Relaxed structures: Sc3InAl3N7

Shear strain was applied to Sc3InAl3N7 between [110] and [001]. The strain is the decrease of the right angle between them, in hundredths of a radian. Only the atoms relaxed in the strained cells.

Sc3InAl3N7 (I4mm), +2.25% shear strain between [110] and [001], relaxed in PBEsol (VASP):
{"group": "Cm", "cell": {"a": 4.389, "b": 4.389, "c": 15.134, "beta": 97.05}, "sites": [["Al", "2a", 0.1379, 0, 0.2813], ["Al", "2a", 0.3618, 0.5, 0.7221], ["Al", "2a", 0.4322, 0, 0.8537], ["In", "2a", 0.2122, 0.5, 0.4289], ["N", "2a", 0.0719, 0, 0.1429], ["N", "2a", 0.1397, 0.5, 0.2816], ["N", "2a", 0.2084, 0, 0.4218], ["N", "2a", 0.2985, 0.5, 0.5882], ["N", "2a", 0.3643, 0, 0.725], ["N", "2a", 0.4208, 0.5, 0.8495], ["N", "2a", 0.4921, 0, 0.9886], ["Sc", "2a", 0.0689, 0.5, 0.1413], ["Sc", "2a", 0.2958, 0, 0.5846], ["Sc", "2a", 0.4955, 0.5, 0.9908]]}

Sc3InAl3N7 (I4mm), +4.5% shear strain between [110] and [001], relaxed in PBEsol (VASP):
{"group": "Cm", "cell": {"a": 4.39, "b": 4.389, "c": 15.088, "beta": 95.78}, "sites": [["Al", "2a", 0.1344, 0, 0.2812], ["Al", "2a", 0.3613, 0.5, 0.7221], ["Al", "2a", 0.4355, 0, 0.8538], ["In", "2a", 0.2098, 0.5, 0.4288], ["N", "2a", 0.072, 0, 0.1428], ["N", "2a", 0.1393, 0.5, 0.2815], ["N", "2a", 0.2058, 0, 0.4217], ["N", "2a", 0.3034, 0.5, 0.5882], ["N", "2a", 0.3679, 0, 0.7251], ["N", "2a", 0.4188, 0.5, 0.8495], ["N", "2a", 0.49, 0, 0.9886], ["Sc", "2a", 0.067, 0.5, 0.1413], ["Sc", "2a", 0.2997, 0, 0.5848], ["Sc", "2a", 0.4952, 0.5, 0.9908]]}

Sc3InAl3N7 (I4mm), +6.75% shear strain between [110] and [001], relaxed in PBEsol (VASP):
{"group": "Cm", "cell": {"a": 4.391, "b": 4.389, "c": 15.043, "beta": 94.51}, "sites": [["Al", "2a", 0.1308, 0, 0.281], ["Al", "2a", 0.3612, 0.5, 0.7222], ["Al", "2a", 0.4389, 0, 0.8539], ["In", "2a", 0.2071, 0.5, 0.4286], ["N", "2a", 0.072, 0, 0.1427], ["N", "2a", 0.1386, 0.5, 0.2813], ["N", "2a", 0.2029, 0, 0.4214], ["N", "2a", 0.3084, 0.5, 0.5884], ["N", "2a", 0.3714, 0, 0.7253], ["N", "2a", 0.4168, 0.5, 0.8495], ["N", "2a", 0.4882, 0, 0.9886], ["Sc", "2a", 0.0652, 0.5, 0.1412], ["Sc", "2a", 0.3038, 0, 0.5852], ["Sc", "2a", 0.4949, 0.5, 0.9908]]}
